Relaxed structures: Pt5S5Se4Te

One point defect at a time was put into Pt5S5Se4Te: Pt-on-Se antisite (site 3 of 4); Pt vacancy (site 5 of 5); O interstitial. The perfect cell has 45 atoms. Its lattice was held, and the atoms relaxed.

Pt5S5Se4Te (P3m1), relaxed in r2SCAN+D3(BJ)-ATM:
{"group": "P3m1", "cell": {"a": 3.667, "c": 26.398}, "sites": [["Pt", "1a", 0, 0, 0.2075], ["Pt", "1a", 0, 0, 0.4041], ["Pt", "1a", 0, 0, 0.5879], ["Pt", "1a", 0, 0, 0.8069], ["Pt", "1a", 0, 0, 0.9972], ["S", "1b", "1/3", "2/3", 0.3598], ["S", "1b", "1/3", "2/3", 0.5437], ["S", "1c", "2/3", "1/3", 0.4482], ["S", "1c", "2/3", "1/3", 0.6322], ["S", "1c", "2/3", "1/3", 0.8535], ["Se", "1b", "1/3", "2/3", 0.157], ["Se", "1b", "1/3", "2/3", 0.9471], ["Se", "1c", "2/3", "1/3", 0.0479], ["Se", "1c", "2/3", "1/3", 0.2579], ["Te", "1b", "1/3", "2/3", 0.7492]]}

A neutral Pt-on-Se antisite (site 3 of 4) in Pt5S5Se4Te (P3m1), 45-atom cell, relaxed in r2SCAN+D3(BJ):
{"group": "P31m", "cell": {"a": 6.354, "c": 25.797}, "sites": [["Pt", "1a", 0, 0, 0.068], ["Pt", "3c", 0, 0.3299, 0.0065], ["Pt", "3c", 0, 0.3333, 0.587], ["Pt", "3c", 0, 0.3333, 0.3985], ["Pt", "3c", 0, 0.3335, 0.8118], ["Pt", "3c", 0, 0.3348, 0.1992], ["S", "1a", 0, 0, 0.4436], ["S", "1a", 0, 0, 0.6323], ["S", "1a", 0, 0, 0.8599], ["S", "2b", "1/3", "2/3", 0.4437], ["S", "2b", "1/3", "2/3", 0.6323], ["S", "2b", "1/3", "2/3", 0.8594], ["S", "3c", 0, 0.6667, 0.5418], ["S", "3c", 0, 0.6672, 0.3533], ["Se", "1a", 0, 0, 0.2498], ["Se", "2b", "1/3", "2/3", 0.057], ["Se", "2b", "1/3", "2/3", 0.2506], ["Se", "3c", 0, 0.6706, 0.9562], ["Se", "3c", 0, 0.681, 0.1462], ["Te", "3c", 0, 0.6669, 0.7529]]}

A neutral Pt-on-Se antisite (site 3 of 4) in Pt5S5Se4Te (P3m1), 45-atom cell, relaxed in rVV10:
{"group": "P31m", "cell": {"a": 6.503, "c": 25.558}, "sites": [["Pt", "1a", 0, 0, 0.9328], ["Pt", "3c", 0, 0.3299, 0.9961], ["Pt", "3c", 0, 0.3334, 0.5992], ["Pt", "3c", 0, 0.3334, 0.411], ["Pt", "3c", 0, 0.3338, 0.1931], ["Pt", "3c", 0, 0.3344, 0.7973], ["S", "1a", 0, 0, 0.1435], ["S", "1a", 0, 0, 0.3647], ["S", "1a", 0, 0, 0.5531], ["S", "2b", "1/3", "2/3", 0.1442], ["S", "2b", "1/3", "2/3", 0.3648], ["S", "2b", "1/3", "2/3", 0.553], ["S", "3c", 0, 0.6669, 0.4575], ["S", "3c", 0, 0.6674, 0.6456], ["Se", "1a", 0, 0, 0.745], ["Se", "2b", "1/3", "2/3", 0.7448], ["Se", "2b", "1/3", "2/3", 0.9441], ["Se", "3c", 0, 0.6711, 0.0478], ["Se", "3c", 0, 0.6812, 0.8522], ["Te", "3c", 0, 0.6672, 0.2532]]}

A neutral Pt-on-Se antisite (site 3 of 4) in Pt5S5Se4Te (P3m1), 45-atom cell, relaxed in r2SCAN+D3(BJ)-ATM:
{"group": "P31m", "cell": {"a": 6.351, "c": 26.398}, "sites": [["Pt", "1a", 0, 0, 0.9323], ["Pt", "3c", 0, 0.6653, 0.8027], ["Pt", "3c", 0, 0.6665, 0.1867], ["Pt", "3c", 0, 0.6667, 0.602], ["Pt", "3c", 0, 0.6667, 0.4132], ["Pt", "3c", 0, 0.6701, 0.9924], ["S", "1a", 0, 0, 0.1396], ["S", "1a", 0, 0, 0.3687], ["S", "1a", 0, 0, 0.5578], ["S", "2b", "1/3", "2/3", 0.14], ["S", "2b", "1/3", "2/3", 0.3688], ["S", "2b", "1/3", "2/3", 0.5578], ["S", "3c", 0, 0.3329, 0.6464], ["S", "3c", 0, 0.3333, 0.4574], ["Se", "1a", 0, 0, 0.7531], ["Se", "2b", "1/3", "2/3", 0.7522], ["Se", "2b", "1/3", "2/3", 0.943], ["Se", "3c", 0, 0.3195, 0.8546], ["Se", "3c", 0, 0.3296, 0.0418], ["Te", "3c", 0, 0.3332, 0.2444]]}

A neutral Pt vacancy (site 5 of 5) in Pt5S5Se4Te (P3m1), 45-atom cell, relaxed in r2SCAN+D3(BJ):
{"group": "P31m", "cell": {"a": 6.354, "c": 25.797}, "sites": [["Pt", "1a", 0, 0, 0.0113], ["Pt", "1a", 0, 0, 0.3917], ["Pt", "1a", 0, 0, 0.582], ["Pt", "1a", 0, 0, 0.8131], ["Pt", "2b", "1/3", "2/3", 0.0113], ["Pt", "2b", "1/3", "2/3", 0.206], ["Pt", "2b", "1/3", "2/3", 0.3912], ["Pt", "2b", "1/3", "2/3", 0.5819], ["Pt", "2b", "1/3", "2/3", 0.813], ["S", "3c", 0, 0.3333, 0.5366], ["S", "3c", 0, 0.3352, 0.3455], ["S", "3c", 0, 0.6662, 0.4363], ["S", "3c", 0, 0.6664, 0.861], ["S", "3c", 0, 0.6666, 0.6274], ["Se", "3c", 0, 0.3331, 0.9599], ["Se", "3c", 0, 0.3378, 0.1544], ["Se", "3c", 0, 0.6607, 0.2574], ["Se", "3c", 0, 0.6643, 0.0635], ["Te", "3c", 0, 0.333, 0.7541]]}

A neutral Pt vacancy (site 5 of 5) in Pt5S5Se4Te (P3m1), 45-atom cell, relaxed in rVV10:
{"group": "P31m", "cell": {"a": 6.503, "c": 25.558}, "sites": [["Pt", "1a", 0, 0, 0.1923], ["Pt", "1a", 0, 0, 0.4135], ["Pt", "1a", 0, 0, 0.6024], ["Pt", "1a", 0, 0, 0.9939], ["Pt", "2b", "1/3", "2/3", 0.1924], ["Pt", "2b", "1/3", "2/3", 0.4136], ["Pt", "2b", "1/3", "2/3", 0.6028], ["Pt", "2b", "1/3", "2/3", 0.7935], ["Pt", "2b", "1/3", "2/3", 0.9939], ["S", "3c", 0, 0.3333, 0.4601], ["S", "3c", 0, 0.3356, 0.6498], ["S", "3c", 0, 0.6663, 0.5568], ["S", "3c", 0, 0.6663, 0.1433], ["S", "3c", 0, 0.6667, 0.3673], ["Se", "3c", 0, 0.3331, 0.0467], ["Se", "3c", 0, 0.3373, 0.8466], ["Se", "3c", 0, 0.6613, 0.7407], ["Se", "3c", 0, 0.6639, 0.94], ["Te", "3c", 0, 0.333, 0.2527]]}

A neutral Pt vacancy (site 5 of 5) in Pt5S5Se4Te (P3m1), 45-atom cell, relaxed in r2SCAN+D3(BJ)-ATM:
{"group": "P31m", "cell": {"a": 6.351, "c": 26.398}, "sites": [["Pt", "1a", 0, 0, 0.1851], ["Pt", "1a", 0, 0, 0.4193], ["Pt", "1a", 0, 0, 0.6108], ["Pt", "1a", 0, 0, 0.9864], ["Pt", "2b", "1/3", "2/3", 0.1851], ["Pt", "2b", "1/3", "2/3", 0.4193], ["Pt", "2b", "1/3", "2/3", 0.6114], ["Pt", "2b", "1/3", "2/3", 0.7944], ["Pt", "2b", "1/3", "2/3", 0.9864], ["S", "3c", 0, 0.3334, 0.3748], ["S", "3c", 0, 0.3336, 0.1382], ["S", "3c", 0, 0.3339, 0.5671], ["S", "3c", 0, 0.6652, 0.656], ["S", "3c", 0, 0.6667, 0.4637], ["Se", "3c", 0, 0.3355, 0.9355], ["Se", "3c", 0, 0.34, 0.7438], ["Se", "3c", 0, 0.6616, 0.8451], ["Se", "3c", 0, 0.667, 0.0369], ["Te", "3c", 0, 0.667, 0.2429]]}

A neutral O interstitial in Pt5S5Se4Te (P3m1), 45-atom cell, relaxed in r2SCAN+D3(BJ):
{"group": "P31m", "cell": {"a": 6.354, "c": 25.797}, "sites": [["O", "1a", 0, 0, 0.6793], ["Pt", "3c", 0, 0.3313, 0.8142], ["Pt", "3c", 0, 0.3332, 0.0027], ["Pt", "3c", 0, 0.3333, 0.2066], ["Pt", "3c", 0, 0.3337, 0.3989], ["Pt", "3c", 0, 0.3356, 0.5804], ["S", "1a", 0, 0, 0.4438], ["S", "1a", 0, 0, 0.6214], ["S", "1a", 0, 0, 0.8622], ["S", "2b", "1/3", "2/3", 0.4439], ["S", "2b", "1/3", "2/3", 0.6266], ["S", "2b", "1/3", "2/3", 0.8611], ["S", "3c", 0, 0.6673, 0.3539], ["S", "3c", 0, 0.6702, 0.5349], ["Se", "1a", 0, 0, 0.0542], ["Se", "1a", 0, 0, 0.2579], ["Se", "2b", "1/3", "2/3", 0.0541], ["Se", "2b", "1/3", "2/3", 0.2579], ["Se", "3c", 0, 0.6665, 0.9517], ["Se", "3c", 0, 0.6667, 0.1553], ["Te", "3c", 0, 0.6603, 0.7554]]}

A neutral O interstitial in Pt5S5Se4Te (P3m1), 45-atom cell, relaxed in rVV10:
{"group": "P31m", "cell": {"a": 6.503, "c": 25.558}, "sites": [["O", "1a", 0, 0, 0.3165], ["Pt", "3c", 0, 0.3309, 0.1885], ["Pt", "3c", 0, 0.3332, 0.9968], ["Pt", "3c", 0, 0.3334, 0.7935], ["Pt", "3c", 0, 0.3338, 0.6007], ["Pt", "3c", 0, 0.3365, 0.418], ["S", "1a", 0, 0, 0.1392], ["S", "1a", 0, 0, 0.3765], ["S", "1a", 0, 0, 0.5546], ["S", "2b", "1/3", "2/3", 0.1406], ["S", "2b", "1/3", "2/3", 0.3706], ["S", "2b", "1/3", "2/3", 0.5547], ["S", "3c", 0, 0.6674, 0.6467], ["S", "3c", 0, 0.6701, 0.4645], ["Se", "1a", 0, 0, 0.7408], ["Se", "1a", 0, 0, 0.9439], ["Se", "2b", "1/3", "2/3", 0.7409], ["Se", "2b", "1/3", "2/3", 0.9442], ["Se", "3c", 0, 0.6665, 0.0494], ["Se", "3c", 0, 0.6668, 0.8461], ["Te", "3c", 0, 0.6593, 0.2487]]}

A neutral O interstitial in Pt5S5Se4Te (P3m1), 45-atom cell, relaxed in r2SCAN+D3(BJ)-ATM:
{"group": "P31m", "cell": {"a": 6.351, "c": 26.398}, "sites": [["O", "1a", 0, 0, 0.3221], ["Pt", "3c", 0, 0.6646, 0.4191], ["Pt", "3c", 0, 0.6664, 0.6004], ["Pt", "3c", 0, 0.6667, 0.7933], ["Pt", "3c", 0, 0.6667, 0.9985], ["Pt", "3c", 0, 0.6683, 0.1857], ["S", "1a", 0, 0, 0.1388], ["S", "1a", 0, 0, 0.3787], ["S", "1a", 0, 0, 0.5564], ["S", "2b", "1/3", "2/3", 0.1398], ["S", "2b", "1/3", "2/3", 0.374], ["S", "2b", "1/3", "2/3", 0.5563], ["S", "3c", 0, 0.3295, 0.4637], ["S", "3c", 0, 0.3328, 0.6445], ["Se", "1a", 0, 0, 0.743], ["Se", "1a", 0, 0, 0.9479], ["Se", "2b", "1/3", "2/3", 0.743], ["Se", "2b", "1/3", "2/3", 0.948], ["Se", "3c", 0, 0.3333, 0.8437], ["Se", "3c", 0, 0.3335, 0.0485], ["Te", "3c", 0, 0.3388, 0.2434]]}
